Computed properties of InGaBSb3 (Cm)

InGaBSb3 was derived from InGaBN3 (Cm; itself made from GaN by substitution) by replacing N by Sb.

Structure relaxed by PBE in the program VASP. Relaxed separately: the machine-learned potential MACE-MPA-0.

Computing times, on virtual CPUs of a shared server
Method | k-points | One run
PBE (VASP) | 8×5×8 | 3.2 min on 8 CPUs
r2SCAN (VASP) | 8×5×8 | 6.8 min on 16 CPUs
MACE-MPA-0 | n/a | under 1 s on 1 CPU
One run is the wall time to compute the 12-atom cell from scratch, at fixed geometry with those k-points, plus any analysis of its bands, orbitals and charges, which differs between methods.

The density of states is a broadened average over interpolated bands, and can be 20% or more from the value at the Fermi level itself.

Formation energy (eV/atom): PBE gives 0.213, MACE-MPA-0 gives 0.175
Volume per atom (Å³): PBE gives 27.52, MACE-MPA-0 gives 27.27
Bulk modulus (GPa): MACE-MPA-0 gives 54
Density of states within 0.4 eV of E_F (states/eV per atom): PBE gives 0.12

It has no band gap in PBE.

At 0 K, MACE-MPA-0 finds no imaginary vibration in a supercell of 48 atoms. In PBE it is unstable against its elements.

data_InGaBSb3
_symmetry_space_group_name_H-M 'Cm'
_symmetry_Int_Tables_number 8
_cell_length_a 22.841
_cell_length_b 4.197
_cell_length_c 6.89
_cell_angle_alpha 90
_cell_angle_beta 90.12
_cell_angle_gamma 90
loop_
_atom_site_label
_atom_site_fract_x
_atom_site_fract_y
_atom_site_fract_z
B1 0.1005 0 0.5144
B2 0.5582 0 0.0154
Sb1 0.0974 0 0.1585
Sb2 0.5614 0 0.6565
Sb3 0.7907 0 0.0924
Sb4 0.1972 0 0.6029
Sb5 0.4621 0 0.1146
Sb6 0.891 0 0.6094
Ga1 0.453 0 0.502
Ga2 0.9033 0 0.9876
In1 0.771 0 0.4895
In2 0.2141 0 0.0068